Hg2Zn5S5Se2 (R3m)

Hg2Zn5S5Se2 was built from Cd2Zn5S5Se2 (R3m; itself made from ZnS by substitution) by replacing Cd by Hg.

We optimised the atoms and lattice with plane-wave r2SCAN in VASP, keeping the symmetry. We then ran the hybrid HSE06 (VASP) on the result. For comparison we relaxed it with PBEsol (VASP) and the machine-learned potential PET-OMat-S.

Computing times, on virtual CPUs of a shared Intel Xeon server
Method | k-points | One run
r2SCAN (VASP) | 7×7×7 | 3.6 min on 16 CPUs
PBEsol (VASP) | 7×7×7 | 5 min on 2 CPUs
HSE06 (VASP) | 4×4×4 | 30 min on 16 CPUs
PET-OMat-S | n/a | under 1 s on 1 CPU
One run is the wall time to compute the 14-atom cell from scratch, at fixed geometry with those k-points, plus any analysis of its bands, orbitals and charges, which differs between methods.

Spin-orbit coupling is left out of the properties listed below, though the crystal holds Hg. The formation energy's elemental references include the S8 molecule.

Trigonal, R3m (No. 160, hexagonal axes), with a = 3.962 Å, c = 68.629 Å
S 3a (0, 0, 0.0330), 3a (0, 0, 0.7523), 3a (0, 0, 0.1778), 3a (0, 0, 0.8886), 3a (0, 0, 0.3223)
Zn 3a (0, 0, 0.9993), 3a (0, 0, 0.4291), 3a (0, 0, 0.1439), 3a (0, 0, 0.8548), 3a (0, 0, 0.2884)
Se 3a (0, 0, 0.4647), 3a (0, 0, 0.6093)
Hg 3a (0, 0, 0.7155), 3a (0, 0, 0.5710)

At 0 K, PET-OMat-S finds no imaginary vibration in a supercell of 56 atoms.

Property | r2SCAN | HSE06 | PBEsol | PET-OMat-S
Band gap (eV) | 1.08 | 1.71 | 0.62 | n/a
Formation energy (eV/atom) | −0.697 | n/a | −0.568 | −0.569
Volume per atom (Å³) | 22.21 | n/a | 21.82 | 22.99
Bulk modulus (GPa) | n/a | n/a | n/a | 58
Harmonic-mean electron mass (m_e) | 0.130 | n/a | 0.088 | n/a
Harmonic-mean hole mass (m_e) | 0.42 | n/a | 0.29 | n/a

In r2SCAN the gap is direct; the valence edge is mainly S p; the conduction edge is mainly S s, Hg s and Zn s. The force field Stillinger-Weber disagrees on the bulk modulus, giving 81 GPa.